Computed properties of NbPtSe4 (C2/m)

This crystal was modelled from NbPtTe4 (C2/m; itself made from PtTe2 by substitution) by replacing Te by Se.

How was it computed?
The geometry is from PBE+D3(BJ) (VASP, 450 eV cutoff) under symmetry constraints.

Computing times, on virtual CPUs of a shared server
Method | k-points | One run
PBE+D3(BJ) (VASP) | 9×9×9 | 2.9 min on 2 CPUs
r2SCAN (VASP) | 9×9×9 | 6.7 min on 2 CPUs
One run is the wall time to compute the 6-atom cell from scratch, at fixed geometry with those k-points, plus any analysis of its bands, orbitals and charges, which differs between methods.

A machine-learned potential finds that this structure, once disturbed, distorts and gains at least 59 meV per atom. The density of states is a broadened average over interpolated bands, and can be 20% or more from the value at the Fermi level itself.

What does the calculation predict?
Property | PBE+D3(BJ)
Formation energy (eV/atom) | −0.445
Volume per atom (Å³) | 21.33
Density of states at E_F (states/eV per atom) | 0.63

It has no band gap in PBE+D3(BJ), and the states at the Fermi level are mainly Nb d and Pt d. Local-orbital vdW-DF2 in the program SIESTA disagrees on the volume per atom, giving 25.97 Å³.

Where are the atoms?
The crystal is monoclinic (C2/m). Its primitive cell in extended XYZ format, in Å:
6
Lattice="0 -3.6068 0 -6.4899 1.8034 -0.4255 -3.1345 1.8034 -5.6737" pbc="T T T"
Nb 0 0 0
Se -4.094 -1.803 -1.393
Se -5.53 1.803 -4.707
Se -2.419 0 -3.939
Se -7.205 0 -2.16
Pt -4.812 0 -3.05